Computed properties of BaPt4Mg (F-43m)

BaPt4Mg was derived from BaPt4In (F-43m) by replacing In by Mg.

r2SCAN: meta-GGA DFT (our DFT code), gave the structure
HSE06: hybrid DFT (our DFT code), relaxed for itself
PBEsol: plane-wave DFT (our DFT code), relaxed for itself
HSE12s+SOC: hybrid DFT (our DFT code), relaxed for itself

Computing times, on virtual CPUs of a shared AMD EPYC server
Method | k-points | One run
r2SCAN (our DFT code) | 8×8×8 | 34 s on 1 CPU
r2SCAN (VASP) | 8×8×8 | not given
PBEsol (our DFT code) | 8×8×8 | 25 s on 1 CPU
rSCAN (VASP) | 8×8×8 | not given
MS-PBEl (VASP) | 8×8×8 | not given
HSE12s+SOC (our DFT code) | 7×7×7 | 1.8 min on 16 CPUs
HSE06 (our DFT code) | 7×7×7 | 41 s on 6 CPUs
One run is the wall time to compute the 6-atom cell from scratch, at fixed geometry with those k-points, plus any analysis of its bands, orbitals and charges, which differs between methods.

HSE06 tends to make a metal's bands too wide and its moments too large, so a GGA is often nearer to measurement. HSE12s+SOC tends to make a metal's bands too wide and its moments too large, so a GGA is often nearer to measurement. HSE12s is a refit of the screened hybrid HSE06, with more exact exchange of half the range. The density of states is a broadened average over interpolated bands, and can be 20% or more from the value at the Fermi level itself.

The crystal is cubic (F-43m). Its primitive cell in POSCAR format:
BaPt4Mg
1.0
0 3.8725 3.8725
3.8725 0 3.8725
3.8725 3.8725 0
Mg Ba Pt
1 1 4
Direct
0.75 0.75 0.75
0 0 0
0.3759 0.8723 0.3759
0.3759 0.3759 0.8723
0.3759 0.3759 0.3759
0.8723 0.3759 0.3759

At 0 K, PBEsol finds no imaginary vibration at the zone centre, though the machine-learned potential PET-OMat-S finds it unstable, with imaginary vibration in a supercell of 48 atoms (down to 28i cm⁻¹).

Property | r2SCAN | HSE06 | PBEsol | HSE12s+SOC
Formation energy (eV/atom) | −0.636 | −0.671 | −0.584 | n/a
Volume per atom (Å³) | 19.36 | 19.25 | 18.89 | 19.14
Bulk modulus (GPa) | n/a | 134 | 144 | n/a
Density of states at E_F (states/eV per atom) | 0.81 | 0.72 | 0.81 | 0.73
Shear modulus (GPa) | n/a | 35 | 44 | n/a
Debye temperature from elasticity (K) | n/a | 201 | 224 | n/a
Highest phonon at Γ (cm⁻¹) | n/a | 205 | 212 | n/a

It has no band gap in r2SCAN. It has none in HSE12s+SOC or HSE06 either. The machine-learned potential PET-OMat-S disagrees on the shear modulus, giving 16 GPa.